Relaxed structures: SrGeP2O8

In SrGeP2O8, every P atom was replaced by N, As or Sb. Each began in the structure of SrGeP2O8, and the atoms and the lattice relaxed within its symmetry.

SrGeP2O8 (C2/m), relaxed in vdW-DF3-opt1 (Quantum ESPRESSO):
{"group": "C2/m", "cell": {"a": 7.79, "b": 5.123, "c": 7.308, "beta": 94.67}, "sites": [["Ge", "2c", 0, 0, 0.5], ["O", "4i", 0.1911, 0.5, 0.0998], ["O", "4i", 0.2365, 0, 0.5418], ["O", "8j", 0.0127, 0.2514, 0.3089], ["P", "4i", 0.1292, 0.5, 0.2915], ["Sr", "2a", 0, 0, 0]]}

SrGeP2O8 (C2/m), relaxed in CAM-B3LYP (our DFT code):
{"group": "C2/m", "cell": {"a": 7.927, "b": 5.079, "c": 7.381, "beta": 93.54}, "sites": [["Ge", "2c", 0, 0, 0.5], ["O", "4i", 0.1938, 0.5, 0.1035], ["O", "4i", 0.2273, 0, 0.5537], ["O", "8j", 0.0248, 0.2522, 0.3156], ["P", "4i", 0.1361, 0.5, 0.2932], ["Sr", "2a", 0, 0, 0]]}

SrGeN2O8 (C2/m), unstable to distortion according to a learned potential, relaxed in vdW-DF3-opt1 (Quantum ESPRESSO):
{"group": "C2/m", "cell": {"a": 7.429, "b": 4.846, "c": 7.221, "beta": 97.72}, "sites": [["Ge", "2c", 0, 0, 0.5], ["N", "4i", 0.1249, 0.5, 0.2989], ["O", "4i", 0.1849, 0.5, 0.1365], ["O", "4i", 0.2408, 0.5, 0.4578], ["O", "8j", 0.0022, 0.2622, 0.3011], ["Sr", "2a", 0, 0, 0]]}

SrGeN2O8 (C2/m), unstable to distortion according to a learned potential, relaxed in HSE06 (our DFT code):
{"group": "C2/m", "cell": {"a": 7.418, "b": 4.762, "c": 7.3, "beta": 96.6}, "sites": [["Ge", "2c", 0, 0, 0.5], ["N", "4i", 0.1279, 0.5, 0.3008], ["O", "4i", 0.1883, 0.5, 0.1394], ["O", "4i", 0.247, 0.5, 0.4512], ["O", "8j", 0.0138, 0.2649, 0.3062], ["Sr", "2a", 0, 0, 0]]}

SrGeN2O8 (C2/m), unstable to distortion according to a learned potential, relaxed in CAM-B3LYP (our DFT code):
{"group": "C2/m", "cell": {"a": 7.404, "b": 4.757, "c": 7.313, "beta": 96.37}, "sites": [["Ge", "2c", 0, 0, 0.5], ["N", "4i", 0.1281, 0.5, 0.3012], ["O", "4i", 0.1894, 0.5, 0.1393], ["O", "4i", 0.248, 0.5, 0.4508], ["O", "8j", 0.0149, 0.2649, 0.3071], ["Sr", "2a", 0, 0, 0]]}

SrGeAs2O8 (C2/m), relaxed in vdW-DF3-opt1 (Quantum ESPRESSO):
{"group": "C2/m", "cell": {"a": 7.933, "b": 5.394, "c": 7.376, "beta": 94.35}, "sites": [["As", "4i", 0.1282, 0.5, 0.2925], ["Ge", "2c", 0, 0, 0.5], ["O", "4i", 0.1923, 0.5, 0.0792], ["O", "4i", 0.2348, 0, 0.5142], ["O", "8j", 0.0016, 0.2386, 0.6935], ["Sr", "2a", 0, 0, 0]]}

SrGeAs2O8 (C2/m), relaxed in HSE06 (our DFT code):
{"group": "C2/m", "cell": {"a": 8.057, "b": 5.331, "c": 7.451, "beta": 93.22}, "sites": [["As", "4i", 0.1344, 0.5, 0.2957], ["Ge", "2c", 0, 0, 0.5], ["O", "4i", 0.1981, 0.5, 0.0895], ["O", "4i", 0.2278, 0, 0.5276], ["O", "8j", 0.0114, 0.2414, 0.313], ["Sr", "2a", 0, 0, 0]]}

SrGeAs2O8 (C2/m), relaxed in CAM-B3LYP (our DFT code):
{"group": "C2/m", "cell": {"a": 8.072, "b": 5.329, "c": 7.453, "beta": 93.12}, "sites": [["As", "4i", 0.1348, 0.5, 0.2952], ["Ge", "2c", 0, 0, 0.5], ["O", "4i", 0.1983, 0.5, 0.0893], ["O", "4i", 0.2265, 0, 0.5304], ["O", "8j", 0.0132, 0.2415, 0.3137], ["Sr", "2a", 0, 0, 0]]}

SrGeSb2O8 (C2/m), relaxed in vdW-DF3-opt1 (Quantum ESPRESSO):
{"group": "C2/m", "cell": {"a": 8.046, "b": 5.689, "c": 7.381, "beta": 93.69}, "sites": [["Ge", "2c", 0, 0, 0.5], ["O", "4i", 0.1914, 0.5, 0.0504], ["O", "4i", 0.2305, 0, 0.4936], ["O", "8j", 0.0125, 0.2271, 0.6944], ["Sb", "4i", 0.1282, 0.5, 0.2889], ["Sr", "2a", 0, 0, 0]]}

SrGeSb2O8 (C2/m), relaxed in HSE06 (our DFT code):
{"group": "C2/m", "cell": {"a": 8.296, "b": 5.638, "c": 7.476, "beta": 92.17}, "sites": [["Ge", "2c", 0, 0, 0.5], ["O", "4i", 0.2028, 0.5, 0.0654], ["O", "4i", 0.222, 0, 0.504], ["O", "8j", 0.0009, 0.2302, 0.3128], ["Sb", "4i", 0.1361, 0.5, 0.2962], ["Sr", "2a", 0, 0, 0]]}

SrGeSb2O8 (C2/m), relaxed in CAM-B3LYP (our DFT code):
{"group": "C2/m", "cell": {"a": 8.322, "b": 5.647, "c": 7.474, "beta": 92.13}, "sites": [["Ge", "2c", 0, 0, 0.5], ["O", "4i", 0.2032, 0.5, 0.0642], ["O", "4i", 0.2205, 0, 0.5087], ["O", "8j", 0.0035, 0.23, 0.3132], ["Sb", "4i", 0.1361, 0.5, 0.2944], ["Sr", "2a", 0, 0, 0]]}

SrGeAs2O8 (C2/m), held on the lattice of SrGeP2O8, relaxed in r2SCAN (our DFT code) (doubtful: two programs disagree under PBEsol):
{"group": "C2/m", "cell": {"a": 7.851, "b": 5.091, "c": 7.349, "beta": 94.3}, "sites": [["As", "4i", 0.1315, 0.5, 0.292], ["Ge", "2c", 0, 0, 0.5], ["O", "4i", 0.1914, 0.5, 0.0816], ["O", "4i", 0.2343, 0, 0.5201], ["O", "8j", 0.0014, 0.2405, 0.6918], ["Sr", "2a", 0, 0, 0]]}

SrGeAs2O8 (C2/m), held on the lattice of SrGeP2O8, relaxed in PBEsol (our DFT code) (doubtful: two programs disagree under PBEsol):
{"group": "C2/m", "cell": {"a": 7.853, "b": 5.103, "c": 7.33, "beta": 94.03}, "sites": [["As", "4i", 0.1324, 0.5, 0.2915], ["Ge", "2c", 0, 0, 0.5], ["O", "4i", 0.1931, 0.5, 0.0793], ["O", "4i", 0.2357, 0, 0.5169], ["O", "8j", 0.0025, 0.2398, 0.6941], ["Sr", "2a", 0, 0, 0]]}

SrGeAs2O8 (C2/m), held on the lattice of SrGeP2O8, relaxed in vdW-DF3-opt1 (Quantum ESPRESSO):
{"group": "C2/m", "cell": {"a": 7.79, "b": 5.123, "c": 7.308, "beta": 94.66}, "sites": [["As", "4i", 0.1295, 0.5, 0.2901], ["Ge", "2c", 0, 0, 0.5], ["O", "4i", 0.1893, 0.5, 0.0734], ["O", "4i", 0.2382, 0, 0.5101], ["O", "8j", 0.0099, 0.2386, 0.6961], ["Sr", "2a", 0, 0, 0]]}

SrGeAs2O8 (C2/m), held on the lattice of SrGeP2O8, relaxed in HSE06 (our DFT code):
{"group": "C2/m", "cell": {"a": 7.917, "b": 5.083, "c": 7.38, "beta": 93.65}, "sites": [["As", "4i", 0.1345, 0.5, 0.2929], ["Ge", "2c", 0, 0, 0.5], ["O", "4i", 0.1953, 0.5, 0.0841], ["O", "4i", 0.2317, 0, 0.5236], ["O", "8j", 0.0035, 0.2404, 0.3096], ["Sr", "2a", 0, 0, 0]]}

SrGeAs2O8 (C2/m), held on the lattice of SrGeP2O8, relaxed in CAM-B3LYP (our DFT code):
{"group": "C2/m", "cell": {"a": 7.928, "b": 5.079, "c": 7.381, "beta": 93.53}, "sites": [["As", "4i", 0.1349, 0.5, 0.2922], ["Ge", "2c", 0, 0, 0.5], ["O", "4i", 0.1955, 0.5, 0.0837], ["O", "4i", 0.2305, 0, 0.5263], ["O", "8j", 0.0053, 0.2404, 0.3102], ["Sr", "2a", 0, 0, 0]]}
